Trigonal HfNb6N7 from first principles

This crystal was built from ZrNb6N7 (R-3m; itself made from NbN by substitution) by replacing Zr by Hf.

PBEsol: plane-wave DFT (VASP), gave the structure
PET-OMat-S: machine-learned potential, relaxed for itself

Computing times, on virtual CPUs of a shared server
Method | k-points | One run
PBEsol (VASP) | 11×11×11 | 2.6 min on 8 CPUs
r2SCAN (VASP) | 11×11×11 | 5.4 min on 12 CPUs
PET-OMat-S | n/a | under 1 s on 1 CPU
One run is the wall time to compute the 14-atom cell from scratch, at fixed geometry with those k-points, plus any analysis of its bands, orbitals and charges, which differs between methods.

A machine-learned potential finds that this structure, once disturbed, distorts and gains at least 48 meV per atom. The density of states is a broadened average over interpolated bands, and can be 20% or more from the value at the Fermi level itself. The k-mesh alone can make changes of about 3% in the density of states, so its trend here is hardly resolved.

Property | PBEsol | PET-OMat-S
Formation energy (eV/atom) | −1.325 | −1.043
Volume per atom (Å³) | 10.61 | 11.16
Bulk modulus (GPa) | n/a | 267
Density of states within 0.4 eV of E_F (states/eV per atom) | 0.44 | n/a

It has no band gap in PBEsol, and the states at the Fermi level are mainly Nb d.

At 0 K, PET-OMat-S finds it unstable, with imaginary vibration in a supercell of 56 atoms (down to 255i cm⁻¹).

{"space_group": "R-3m (No. 166, hexagonal axes)", "abc_angstrom": [3.109, 3.109, 53.22], "angles": [90, 90, 120], "sites": [["N", "6c", 0, 0, 0.1426], ["N", "6c", 0, 0, 0.4274], ["N", "6c", 0, 0, 0.2861], ["N", "3a", 0, 0, 0], ["Hf", "3b", 0, 0, 0.5], ["Nb", "6c", 0, 0, 0.2151], ["Nb", "6c", 0, 0, 0.0705], ["Nb", "6c", 0, 0, 0.3571]]}